Ta3W2 (C2/m)

Ta3W2 was modelled from V3W2 (C2/m) by replacing V by Ta.

Method
The geometry is from r2SCAN (500 eV cutoff) under symmetry constraints. Values from the hybrid HSE06 and PBEsol follow a separate relaxation.

Computing times, on virtual CPUs of a shared AMD EPYC server
Method | k-points | One run
r2SCAN | 8×8×6 | 2.6 min on 1 CPU
PBEsol | 8×8×6 | 97 s on 1 CPU
r2SCAN (second run) | 8×8×6 | 68 s on 6 CPUs
HSE06 | 8×8×6 | 91 s on 12 CPUs
One run is the wall time to compute the 10-atom cell from scratch, at fixed geometry with those k-points, plus any analysis of its bands, orbitals and charges, which differs between methods.

HSE06 tends to make a metal's bands too wide and its moments too large, so a GGA is often nearer to measurement. The density of states is a broadened average over interpolated bands, and can be 20% or more from the value at the Fermi level itself.

Structure
The crystal is monoclinic (C2/m). Its primitive cell in fractional coordinates:
a, b, c = 7.055, 7.055, 5.659 Å; α, β, γ = 97.99°, 97.99°, 37.69°
Ta 0.1016 0.1016 0.4467
Ta 0.8984 0.8984 0.5533
Ta 0.0971 0.0971 0.9446
Ta 0.9029 0.9029 0.0554
Ta 0.2987 0.2987 0.844
Ta 0.7013 0.7013 0.156
W 0.3016 0.3016 0.3468
W 0.6984 0.6984 0.6532
W 0.4977 0.4977 0.2507
W 0.5023 0.5023 0.7493

Stability
At 0 K, PBEsol finds no imaginary vibration at the zone centre.

Properties
Property | r2SCAN | HSE06 | PBEsol
Formation energy (eV/atom) | −0.069 | −0.072 | −0.072
Volume per atom (Å³) | 17.03 | 17.02 | 16.73
Bulk modulus (GPa) | 244 | n/a | 250
Density of states at E_F (states/eV per atom) | 0.81 | 0.70 | 0.82
Shear modulus (GPa) | 74 | n/a | 78
Debye temperature from elasticity (K) | 266 | n/a | 272

It has no band gap in r2SCAN, and the states at the Fermi level are mainly Ta d and W d. It has none in HSE06 either.

Experiment
The measured bulk modulus is 237.9 GPa at 298 K (Katahara, 1977; on samples of about this composition whose sites are disordered), while r2SCAN gives 244 GPa.